Computed properties of CdPbAsP (Cc)

This crystal was modelled from CdGeAs2 (I-42d) by replacing Ge by Pb, then replacing 50% of the As by P in an ordered pattern.

How was it computed?
r2SCAN: meta-GGA DFT (our DFT code), gave the structure
PBEsol: plane-wave DFT (our DFT code), relaxed for itself
PET-OMat-S: machine-learned potential, relaxed for itself

Computing times, on virtual CPUs of a shared Intel Xeon (Granite Rapids) server
Method | k-points | One run
r2SCAN (our DFT code) | 5×5×5 | 92 s on 4 CPUs
r2SCAN (VASP) | 5×5×5 | not given
PBEsol (our DFT code) | 5×5×5 | 2 min on 2 CPUs
r2SCAN+rVV10 (our DFT code) | 5×5×5 | 2.9 min on 1 CPU
PET-OMat-S | n/a | under 1 s on 1 CPU
One run is the wall time to compute the 8-atom cell from scratch, at fixed geometry with those k-points, plus any analysis of its bands, orbitals and charges, which differs between methods.

The formation energy's elemental references include orthorhombic P.

Where are the atoms?
data_CdPbAsP
_symmetry_space_group_name_H-M 'Cc'
_symmetry_Int_Tables_number 9
_cell_length_a 8.65
_cell_length_b 8.654
_cell_length_c 7.448
_cell_angle_alpha 90
_cell_angle_beta 125.18
_cell_angle_gamma 90
loop_
_atom_site_label
_atom_site_fract_x
_atom_site_fract_y
_atom_site_fract_z
Pb1 0.3801 0.6231 0.0005
As1 0.4965 0.1174 0.7496
P1 0.0048 0.1258 0.7505
Cd1 0.3686 0.1363 0.9995

Cd has 2 As at 2.66 to 2.67 and 2 P at 2.57 Å.

What does the calculation predict?
Property | r2SCAN | PBEsol | PET-OMat-S
Formation energy (eV/atom) | −0.032 | 0.094 | 0.061
Volume per atom (Å³) | 28.48 | 27.92 | 29.48
Bulk modulus (GPa) | n/a | 53 | 45
Shear modulus (GPa) | n/a | 22 | 20
Debye temperature from elasticity (K) | n/a | 203 | 195
Highest TO phonon at Γ (cm⁻¹) | n/a | 291 | 272

It has no band gap in r2SCAN. The hybrid r2SCANh in our DFT code has no result, as its electronic state failed the program's own checks.

What is known of its stability?
At 0 K, PBEsol finds no imaginary vibration at the zone centre.